SnPbGe2CSi3 (Pm)

SnPbGe2CSi3 was derived from Sn2Ge3Si3 (Pm; itself made from Si by substitution) by replacing 50% of the Sn by Pb in an ordered pattern, then replacing 33.3% of the Ge by C in an ordered pattern.

PBEsol: plane-wave DFT, gave the structure
HSE06: hybrid DFT, relaxed for itself

Computing times, on virtual CPUs of a shared AMD EPYC server
Method | k-points | One run
PBEsol | 7×9×5 | 84 s on 1 CPU
HSE06 | 6×7×4 | 1.8 min on 4 CPUs
HSE12s | 6×7×4 | 82 s on 4 CPUs
One run is the wall time to compute the 8-atom cell from scratch, at fixed geometry with those k-points, plus any analysis of its bands, orbitals and charges, which differs between methods.

The cell's proportions changed by 27% as it relaxed. PBEsol: This metal's shear constants change too much with the k-mesh or smearing to give. The formation energy's elemental references include diamond-cubic C. HSE06 tends to make a metal's bands too wide and its moments too large, so a GGA is often nearer to measurement. The density of states is a broadened average over interpolated bands, and can be 20% or more from the value at the Fermi level itself.

Method | Formation energy (eV/atom) | Volume per atom (Å³) | Bulk modulus (GPa) | Density of states within 0.4 eV of E_F (states/eV per atom)
PBEsol | 0.364 | 21.64 | 67 | 0.30
HSE06 | 0.426 | 21.83 | n/a | 0.21

It has no band gap in PBEsol. It has none in HSE06 or HSE12s either. With 9×12×6 k-points in place of 7×9×5, PBEsol gives a density of states within 0.4 eV of E_F of 0.33 states/eV per atom. r2SCAN in a DFT program has no result, as its relaxation didn't settle in 14 steps.

At 0 K, the machine-learned potential MACE-MPA-0 finds no imaginary vibration in a supercell of 32 atoms. In PBEsol it is unstable against its elements.

{"space_group": "Pm (No. 6)", "abc_angstrom": [6.241, 4.022, 6.909], "angles": [90, 93.49, 90], "sites": [["Si", "1b", 0.0236, 0.5, 0.7647], ["Si", "1a", 0.5049, 0, 0.5269], ["Si", "1b", 0.0412, 0.5, 0.2278], ["C", "1b", 0.1778, 0.5, 0.0016], ["Ge", "1a", 0.8078, 0, 0.765], ["Ge", "1b", 0.2802, 0.5, 0.5139], ["Pb", "1a", 0.3855, 0, 0.9642], ["Sn", "1a", 0.779, 0, 0.2359]]}